Trigonal Pb2BiTaO6 from first principles

The starting structure is that of Ba2BiTaO6 (R-3), with Ba replaced by Pb.

Structure relaxed by PBE in the program VASP. Also run on that structure: the hybrid HSE06@PBE (GPAW). Relaxed separately: the machine-learned potential MACE-MPA-0.

Computing times, on virtual CPUs of a shared server
Method | k-points | One run
PBE (VASP) | 5×5×5 | not given
mBJ (VASP) | 5×5×5 | not given
HSE06@PBE (GPAW) | 3×3×3 | 2.3 min on 4 CPUs
MACE-MPA-0 | n/a | under 1 s on 1 CPU
One run is the wall time to compute the 10-atom cell from scratch, at fixed geometry with those k-points, plus any analysis of its bands, orbitals and charges, which differs between methods.

A machine-learned potential finds that this structure, once disturbed, distorts and gains at least 15 meV per atom. The HSE06@PBE k-mesh misses a band edge, which was reached by a step of 0.57 eV along the PBE bands. Spin-orbit coupling is left out of the properties listed below, though the crystal holds Bi and Pb.

data_Pb2BiTaO6
_symmetry_space_group_name_H-M 'R-3'
_symmetry_Int_Tables_number 148
_cell_length_a 6.152
_cell_length_b 6.152
_cell_length_c 14.213
_cell_angle_alpha 90
_cell_angle_beta 90
_cell_angle_gamma 120
loop_
_atom_site_label
_atom_site_fract_x
_atom_site_fract_y
_atom_site_fract_z
O1 0.1056 0.3794 0.0819
Ta1 0 0 0.5
Pb1 0 0 0.2678
Bi1 0 0 0

Ta has 6 O at 2.02 Å; Bi has 6 O at 2.39 Å; Pb has 6 O at 2.58 to 2.65 Å.

Property | PBE | HSE06@PBE | MACE-MPA-0
Band gap (eV) | 1.95 | 2.94 | n/a
Formation energy (eV/atom) | −1.757 | n/a | −1.900
Volume per atom (Å³) | 15.53 | n/a | 15.62
Bulk modulus (GPa) | 104 | n/a | 101
Harmonic-mean electron mass (m_e) | 0.645 | n/a | n/a
Shear modulus (GPa) | 42 | n/a | 35

In PBE the gap is indirect; the valence edge is mainly O p.

At 0 K, PBE finds no imaginary vibration at the zone centre, though MACE-MPA-0 finds it unstable, with imaginary vibration in a supercell of 80 atoms (down to 72i cm⁻¹).